Relaxed structures: Y2AuIn8

One point defect at a time was put into Y2AuIn8: Au-on-Y antisite; Y-on-In antisite (site 3 of 3). The perfect cell has 33 atoms. Its lattice was held, and the atoms relaxed.

Y2AuIn8 (Cmmm), relaxed in PBEsol:
{"group": "Cmmm", "cell": {"a": 6.63, "b": 6.642, "c": 11.874}, "sites": [["Au", "2a", 0, 0, 0], ["In", "4f", 0.25, 0.25, 0.5], ["In", "4l", 0, 0.5, 0.313], ["In", "8m", 0.25, 0.25, 0.1321], ["Y", "4k", 0, 0, 0.3145]]}

A neutral Au-on-Y antisite in Y2AuIn8 (Cmmm), 33-atom cell, relaxed in PBEsol:
{"group": "Cmm2", "cell": {"a": 6.642, "b": 19.891, "c": 11.874}, "sites": [["Au", "2a", 0, 0, 0.008], ["Au", "2a", 0, 0, 0.6083], ["Au", "4e", 0, 0.3365, 0.9984], ["In", "2b", 0, 0.5, 0.3152], ["In", "2b", 0, 0.5, 0.6901], ["In", "4c", 0.25, 0.25, 0.1311], ["In", "4c", 0.25, 0.25, 0.506], ["In", "4c", 0.25, 0.25, 0.8732], ["In", "4e", 0, 0.1596, 0.6929], ["In", "4e", 0, 0.166, 0.315], ["In", "8f", 0.2388, 0.4125, 0.5038], ["In", "8f", 0.2412, 0.0784, 0.8621], ["In", "8f", 0.2489, 0.4161, 0.1345], ["Y", "2a", 0, 0, 0.3207], ["Y", "4e", 0, 0.3298, 0.6944], ["Y", "4e", 0, 0.3303, 0.3168]]}

A neutral Au-on-Y antisite in Y2AuIn8 (Cmmm), 33-atom cell, relaxed in r2SCAN:
{"group": "Cmm2", "cell": {"a": 6.69, "b": 20.029, "c": 12.043}, "sites": [["Au", "2a", 0, 0, 0.0079], ["Au", "2a", 0, 0, 0.5801], ["Au", "4e", 0, 0.3371, 0.9986], ["In", "2b", 0, 0.5, 0.3143], ["In", "2b", 0, 0.5, 0.6941], ["In", "4c", 0.25, 0.25, 0.1306], ["In", "4c", 0.25, 0.25, 0.5064], ["In", "4c", 0.25, 0.25, 0.876], ["In", "4e", 0, 0.1591, 0.6962], ["In", "4e", 0, 0.1658, 0.3131], ["In", "8f", 0.2323, 0.4094, 0.5051], ["In", "8f", 0.2415, 0.0784, 0.8644], ["In", "8f", 0.2486, 0.4166, 0.1338], ["Y", "2a", 0, 0, 0.3224], ["Y", "4e", 0, 0.3288, 0.6972], ["Y", "4e", 0, 0.3305, 0.3159]]}

A neutral Y-on-In antisite (site 3 of 3) in Y2AuIn8 (Cmmm), 33-atom cell, relaxed in PBEsol:
33
Lattice="4.6966 -4.6966 0 -4.6841 -9.3807 0 0 0 -11.8743" pbc="T T T"
Au 0.004 -4.692 -11.822
Y 0.01 -11.731 -10.347
In -2.338 -9.383 -10.281
In 2.312 -9.425 -10.282
In -0.022 -7.034 -10.303
In 2.393 -4.657 -10.282
In 0.03 -2.35 -10.303
In -2.27 -11.712 -8.176
In -2.405 -7.053 -8.176
In 2.352 -7.041 -8.21
Y 0.004 -4.692 -8.129
Y 0.035 -9.262 -8.038
Y -0.027 -0.123 -8.038
In 0.01 -11.731 -5.949
In -2.338 -9.383 -5.924
In -0.005 -6.998 -5.94
In -2.313 -4.708 -5.922
In 2.321 -4.677 -5.922
In 0.014 -2.387 -5.94
Y 0.001 -9.345 -3.761
Y 0.008 -0.04 -3.761
In -2.353 -7.023 -3.72
In 2.352 -7.041 -3.736
Y 0.004 -4.692 -3.71
In 2.361 -2.362 -3.72
In 0.01 -11.731 -1.63
In -2.338 -9.383 -1.577
In 0.001 -7.004 -1.574
In -2.333 -4.681 -1.552
In 2.341 -4.704 -1.552
In 0.007 -2.381 -1.574
Au 0.001 -9.348 -0.07
Au 0.007 -0.037 -0.07

A neutral Y-on-In antisite (site 3 of 3) in Y2AuIn8 (Cmmm), 33-atom cell, relaxed in r2SCAN:
33
Lattice="4.7308 -4.7308 0 -4.7158 -9.4466 0 0 0 -12.0432" pbc="T T T"
Au 0.005 -4.726 -11.981
Y 0.013 -11.815 -10.518
In -0.023 -7.086 -10.46
In 0.033 -2.365 -10.46
In 2.327 -9.482 -10.438
In -2.353 -9.449 -10.437
In 2.414 -4.701 -10.438
In -2.283 -11.794 -8.314
In -2.423 -7.104 -8.314
In 2.37 -7.091 -8.349
Y 0.005 -4.726 -8.233
Y 0.039 -9.328 -8.141
Y -0.029 -0.124 -8.141
In 0.013 -11.815 -6.029
In -2.353 -9.449 -6.008
In 0.001 -7.047 -6.021
In -2.327 -4.75 -6.003
In 2.337 -4.702 -6.003
In 0.009 -2.405 -6.021
Y 0.001 -9.406 -3.82
In -2.371 -7.071 -3.754
In 2.37 -7.091 -3.773
Y 0.005 -4.726 -3.764
In 2.381 -2.381 -3.754
Y 0.009 -0.045 -3.82
In 0.013 -11.815 -1.657
In -2.353 -9.449 -1.588
In 0.003 -7.049 -1.583
In -2.348 -4.712 -1.561
In 2.358 -4.739 -1.561
In 0.007 -2.403 -1.583
Au 0.003 -9.412 -0.082
Au 0.007 -0.04 -0.082
